Relaxed structures from a DFT study of Cr on Ga's site in GaAs (F-43m)

They can include metastable forms, forms that only their symmetry keeps from distorting, and reference structures, such as a clean host or a free molecule. Many lattices were held, and may come from another functional.

A supercell with the defect (32 As, 1 Cr and 31 Ga atoms, charge -1, net moment 4 μB), relaxed in r2SCAN:
64
Lattice="0 11.3437 0 -11.3437 0 0 0 0 11.3437" pbc="T T T"
Ga -8.538 2.825 0.03
Ga -5.672 5.67 0
Ga 0 5.67 0
Ga -2.805 8.516 0.03
Ga -5.671 11.343 0
Cr -0.001 11.342 -0.001
As -9.97 1.448 1.449
As -4.226 1.407 1.408
As -7.082 4.249 1.414
As -1.418 4.253 1.422
As -9.925 7.088 1.421
As -4.261 7.092 1.414
As -7.116 9.934 1.408
As -1.373 9.892 1.45
Ga -8.538 0.03 2.826
Ga -5.659 2.821 2.822
Ga -8.501 5.67 2.831
Ga -2.842 5.671 2.83
Ga -5.683 8.52 2.822
Ga -2.805 11.311 2.826
Ga -11.326 2.863 2.864
Ga -0.016 8.478 2.864
As -7.082 1.413 4.25
As -4.258 4.248 4.249
As -7.085 7.093 4.249
As -4.261 9.928 4.25
As -1.418 1.42 4.254
As -9.914 4.272 4.273
As -1.429 7.069 4.273
As -9.925 9.92 4.254
Ga -8.501 2.83 5.671
Ga -2.842 2.829 5.672
Ga -5.671 5.67 5.671
Ga 0 5.671 5.671
Ga -8.501 8.511 5.672
Ga -2.842 8.512 5.671
Ga -5.672 11.342 5.671
Ga 0 11.342 5.671
As -9.925 1.42 7.089
As -4.261 1.413 7.093
As -7.085 4.248 7.094
As -1.429 4.272 7.069
As -9.914 7.069 7.07
As -4.258 7.093 7.094
As -7.082 9.928 7.093
As -1.418 9.92 7.089
Ga -2.805 0.03 8.517
Ga -5.684 2.821 8.521
Ga -0.016 2.863 8.478
Ga -8.501 5.671 8.512
Ga -2.842 5.67 8.512
Ga -11.326 8.478 8.479
Ga -5.659 8.52 8.521
Ga -8.538 11.311 8.517
As -7.117 1.407 9.935
As -1.373 1.449 9.893
As -4.261 4.249 9.929
As -9.925 4.253 9.921
As -7.082 7.092 9.929
As -1.418 7.088 9.921
As -9.97 9.892 9.894
As -4.226 9.934 9.935
Ga -2.805 2.825 11.312
Ga -8.537 8.516 11.312

A supercell with the defect (108 As, 1 Cr and 107 Ga atoms, charge -1, net moment 4 μB), relaxed in r2SCAN:
216
Lattice="0 17.0155 0 -17.0155 0 0 0 0 17.0155" pbc="T T T"
Ga -5.652 -0.001 0.001
Ga -14.186 2.847 0.032
Ga -8.508 2.832 0
Ga -17.013 5.667 0.001
Ga -11.334 5.681 0.003
Ga -5.666 5.665 0
Ga -14.179 8.51 -0.002
Ga -8.507 8.507 0
Ga -2.837 8.509 0
Ga -5.682 11.336 0.003
Ga -8.509 14.185 -0.002
Ga -2.829 14.171 0.039
Cr -16.984 16.991 0.025
As -9.933 1.416 1.415
As -4.23 1.409 1.421
As -15.626 1.486 1.43
As -7.087 4.248 1.418
As -12.746 4.275 1.419
As -1.412 4.255 1.428
As -15.596 7.092 1.419
As -9.919 7.096 1.42
As -4.257 7.091 1.419
As -12.763 9.931 1.417
As -7.099 9.923 1.42
As -1.42 9.928 1.417
As -4.272 12.743 1.42
As -15.609 12.775 1.415
As -9.934 12.77 1.415
As -12.797 15.609 1.406
As -7.085 15.599 1.416
As -1.438 15.575 1.44
Ga -14.217 0.041 2.816
Ga -8.509 0.001 2.83
Ga -11.347 2.841 2.835
Ga -5.657 2.826 2.827
Ga -14.174 5.678 2.84
Ga -8.505 5.669 2.834
Ga -2.833 5.671 2.832
Ga -11.343 8.513 2.834
Ga -5.677 8.507 2.836
Ga -0.001 8.51 2.835
Ga -8.515 11.35 2.833
Ga -2.843 11.341 2.839
Ga -14.19 11.356 2.824
Ga -11.367 14.196 2.82
Ga -5.672 14.177 2.838
Ga -0.04 14.172 2.844
Ga -2.829 16.977 2.845
Ga -16.99 2.867 2.867
As -1.418 1.42 4.248
As -12.768 12.768 4.248
As -15.609 15.601 4.24
As -9.934 15.6 4.245
As -12.766 1.421 4.253
As -7.088 1.418 4.25
As -15.592 4.288 4.286
As -9.924 4.254 4.254
As -4.252 4.252 4.253
As -12.757 7.097 4.256
As -7.091 7.087 4.256
As -1.42 7.093 4.256
As -15.599 9.93 4.252
As -9.927 9.929 4.254
As -4.261 9.921 4.257
As -1.427 12.742 4.274
As -7.097 12.762 4.253
As -4.272 15.595 4.273
Ga -11.346 0.005 5.667
Ga -0.003 0.004 5.664
Ga -14.177 2.843 5.675
Ga -8.504 2.835 5.668
Ga -2.831 2.829 5.668
Ga -11.342 5.674 5.671
Ga -5.67 5.668 5.671
Ga 0 5.69 5.689
Ga -14.179 8.514 5.669
Ga -8.509 8.509 5.671
Ga -2.84 8.507 5.673
Ga -5.677 11.345 5.671
Ga -0.005 11.335 5.681
Ga -11.348 11.35 5.665
Ga -14.19 14.191 5.66
Ga -8.515 14.183 5.666
Ga -2.843 14.177 5.674
Ga -5.682 17.012 5.679
As -15.598 1.419 7.089
As -9.923 1.419 7.088
As -4.258 1.418 7.09
As -12.755 4.256 7.094
As -7.089 4.252 7.091
As -1.42 4.255 7.091
As -15.593 7.101 7.098
As -9.924 7.09 7.091
As -4.256 7.086 7.092
As -12.76 9.929 7.087
As -7.091 9.924 7.091
As -1.422 9.919 7.097
As -15.599 12.764 7.085
As -9.927 12.762 7.086
As -4.261 12.758 7.094
As -12.763 15.599 7.085
As -7.099 15.596 7.092
As -1.42 15.598 7.088
Ga -14.179 0.002 8.506
Ga -8.507 0 8.508
Ga -2.837 0 8.507
Ga -11.339 2.837 8.509
Ga -5.671 2.834 8.511
Ga 0 2.836 8.507
Ga -14.177 5.673 8.508
Ga -8.506 5.67 8.509
Ga -2.837 5.668 8.511
Ga -11.344 8.509 8.507
Ga -5.672 8.506 8.509
Ga -0.002 8.506 8.509
Ga -14.179 11.347 8.502
Ga -8.509 11.345 8.507
Ga -2.84 11.342 8.509
Ga -11.343 14.182 8.502
Ga -5.677 14.179 8.508
Ga -0.001 14.181 8.505
As -12.757 1.419 9.923
As -7.089 1.416 9.931
As -1.417 1.416 9.926
As -15.595 4.255 9.924
As -9.921 4.252 9.93
As -4.254 4.251 9.93
As -12.757 7.088 9.927
As -7.089 7.087 9.928
As -1.42 7.092 9.924
As -15.593 9.918 9.915
As -9.924 9.924 9.925
As -4.256 9.923 9.929
As -12.757 12.76 9.918
As -7.091 12.76 9.928
As -1.42 12.759 9.922
As -15.596 15.597 9.924
As -9.919 15.596 9.92
As -4.257 15.596 9.924
Ga -17.013 -0.001 11.349
Ga -14.181 2.832 11.343
Ga -2.833 2.834 11.349
Ga -11.342 5.668 11.348
Ga -5.671 5.668 11.347
Ga 0.001 5.678 11.338
Ga -14.177 8.507 11.342
Ga -8.506 8.506 11.345
Ga -2.837 8.505 11.347
Ga -11.342 11.345 11.342
Ga -5.67 11.345 11.348
Ga 0 11.327 11.325
Ga -14.175 14.176 11.338
Ga -8.505 14.181 11.346
Ga -2.833 14.183 11.344
Ga -11.334 17.013 11.335
Ga -5.666 0 11.35
Ga -8.506 2.833 11.352
As -15.592 12.729 12.728
As -12.746 15.596 12.741
As -15.592 1.419 12.76
As -9.929 1.417 12.766
As -4.242 1.409 12.771
As -7.083 4.248 12.768
As -12.763 4.252 12.763
As -1.414 4.265 12.751
As -15.595 7.092 12.76
As -9.921 7.085 12.764
As -4.254 7.086 12.765
As -12.755 9.922 12.759
As -7.089 9.924 12.764
As -1.42 9.924 12.761
As -9.924 12.761 12.761
As -4.252 12.763 12.764
As -7.087 15.597 12.767
As -1.412 15.588 12.76
Ga -16.99 14.148 14.149
Ga -8.508 0 14.184
Ga -2.795 0.012 14.202
Ga -11.359 2.825 14.19
Ga -5.66 2.83 14.186
Ga -0.005 2.842 14.173
Ga -14.181 5.672 14.183
Ga -8.506 5.664 14.183
Ga -2.833 5.667 14.181
Ga -11.339 8.507 14.179
Ga -5.671 8.505 14.181
Ga 0 8.508 14.179
Ga -14.177 11.341 14.173
Ga -8.504 11.348 14.18
Ga -2.831 11.348 14.186
Ga -11.347 14.181 14.175
Ga -5.658 14.189 14.189
Ga -14.186 16.983 14.168
As -15.626 15.586 15.53
As -12.789 1.415 15.6
As -7.084 1.413 15.602
As -1.357 1.414 15.602
As -9.929 4.249 15.598
As -4.242 4.245 15.607
As -15.592 4.255 15.597
As -12.757 7.093 15.597
As -7.089 7.085 15.599
As -1.417 7.089 15.599
As -15.598 9.927 15.597
As -9.923 9.927 15.597
As -4.258 9.925 15.597
As -12.766 12.763 15.594
As -7.088 12.765 15.598
As -1.418 12.768 15.595
As -9.933 15.6 15.599
As -4.23 15.594 15.606
Ga -11.364 0.004 17.012
Ga -2.795 2.813 17.003
Ga -11.347 11.349 17.01
Ga -0.003 11.352 17.012
Ga -14.217 14.2 16.975

A supercell with the defect (32 As, 1 Cr and 31 Ga atoms, charge -1, net moment 4 μB), relaxed in HSE06 with r2SCAN's correction to the forces for the k-mesh:
64
Lattice="0 11.3332 0 -11.3332 0 0 0 0 11.3332" pbc="T T T"
Ga -8.533 2.822 0.033
Ga 0 5.666 0.002
Ga -2.803 8.507 0.032
Ga -5.666 11.332 0.002
As -4.218 1.407 1.403
As -7.075 4.243 1.411
As -1.419 4.25 1.418
As -9.912 7.08 1.421
As -4.258 7.086 1.413
As -7.111 9.927 1.407
As -9.955 1.455 1.467
As -1.374 9.86 1.472
Ga -8.528 0.032 2.828
Ga -5.652 2.817 2.818
Ga -8.492 5.663 2.828
Ga -2.84 5.666 2.828
Ga -5.68 8.513 2.819
Ga -2.803 11.301 2.825
Ga -11.321 2.866 2.866
Ga -0.008 8.458 2.874
As -7.072 1.413 4.246
As -4.255 4.246 4.244
As -7.079 7.087 4.246
As -4.259 9.921 4.247
As -1.418 1.42 4.252
As -9.905 4.27 4.27
As -1.428 7.059 4.274
As -9.912 9.912 4.253
Ga -5.667 0.002 5.668
Ga -8.492 2.827 5.664
Ga -2.842 2.828 5.667
Ga -11.331 5.667 5.667
Ga -5.667 5.667 5.667
Ga -8.492 8.505 5.671
Ga -2.84 8.505 5.666
Ga 0 11.331 5.667
As -9.914 1.421 7.08
As -4.26 1.415 7.085
As -7.081 4.247 7.086
As -1.429 4.275 7.058
As -9.905 7.064 7.063
As -4.255 7.089 7.087
As -7.075 9.922 7.09
As -1.419 9.915 7.082
Ga -2.805 0.039 8.506
Ga -5.682 2.82 8.513
Ga -0.012 2.874 8.459
Ga -8.492 5.669 8.506
Ga -2.842 5.666 8.505
Ga -11.322 8.467 8.467
Ga -5.652 8.515 8.516
Ga -8.533 11.301 8.512
As -7.111 1.406 9.927
As -1.377 1.472 9.86
As -4.26 4.248 9.918
As -9.915 4.253 9.912
As -7.072 7.088 9.921
As -1.418 7.081 9.913
As -9.956 9.867 9.878
As -4.218 9.93 9.927
Cr -0.016 0.003 11.331
Ga -2.804 2.826 11.294
Ga -5.667 5.665 11.331
Ga -8.528 8.507 11.301

A supercell with the defect (32 As, 1 Cr and 31 Ga atoms, charge -1, net moment 4 μB), relaxed in PBEsol with r2SCAN's correction to the forces for the k-mesh:
64
Lattice="0 11.3667 0 -11.3667 0 0 0 0 11.3667" pbc="T T T"
Ga -5.683 0.001 -0.001
Ga -8.568 2.821 0.034
Ga -5.685 5.684 0.004
Ga 0 5.682 -0.001
Ga -2.799 8.545 0.029
As -10.023 1.427 1.435
As -4.231 1.412 1.409
As -7.101 4.252 1.416
As -1.42 4.262 1.425
As -9.945 7.102 1.425
As -4.263 7.116 1.413
As -1.337 9.944 1.423
As -7.131 9.957 1.41
Ga -8.562 0.026 2.827
Ga -5.671 2.826 2.827
Ga -8.517 5.68 2.838
Ga -2.849 5.685 2.835
Ga -5.693 8.539 2.828
Ga -2.799 11.337 2.822
Ga -11.352 2.868 2.872
Ga -0.014 8.499 2.867
As -7.1 1.416 4.254
As -1.422 1.426 4.264
As -9.932 4.28 4.283
As -4.267 4.26 4.256
As -7.098 7.11 4.257
As -1.433 7.089 4.278
As -9.945 9.941 4.264
As -4.263 9.954 4.251
Ga 0 0 5.685
Ga -8.517 2.834 5.686
Ga -2.853 2.836 5.685
Ga -5.684 5.683 5.684
Ga -0.002 5.685 5.682
Ga -8.517 8.529 5.686
Ga -2.849 8.532 5.682
Ga -5.685 11.363 5.682
As -9.947 1.425 7.107
As -4.27 1.415 7.111
As -7.097 4.257 7.109
As -1.437 4.284 7.083
As -9.931 7.083 7.086
As -4.267 7.111 7.107
As -1.42 9.941 7.105
As -7.101 9.951 7.114
Ga -2.803 0.032 8.54
Ga -5.699 2.824 8.542
Ga -0.02 2.871 8.495
Ga -8.517 5.681 8.533
Ga -2.853 5.682 8.531
Ga -11.352 8.494 8.498
Ga -5.67 8.539 8.54
Ga -8.568 11.332 8.545
As -1.349 1.436 9.932
As -9.947 4.26 9.941
As -1.422 7.103 9.941
As -10.022 9.93 9.94
As -7.137 1.409 9.958
As -4.271 4.256 9.951
As -7.099 7.113 9.951
As -4.231 9.958 9.955
Ga -2.804 2.827 11.335
Ga -8.561 8.539 11.34
Cr -11.364 0.005 11.36
